Relaxed structures: InSb

In InSb, a fraction x of the In atoms was replaced by Ga. Every composition used one cell of 8 atoms with 4 of these sites, and the atoms and the lattice relaxed.

InGaSb2 (P-4m2), relaxed in PBEsol+D3(BJ) (SIESTA):
{"group": "P-4m2", "cell": {"a": 4.434, "c": 6.317}, "sites": [["Ga", "1a", 0, 0, 0], ["In", "1c", 0.5, 0.5, 0.5], ["Sb", "2g", 0, 0.5, 0.2329]]}
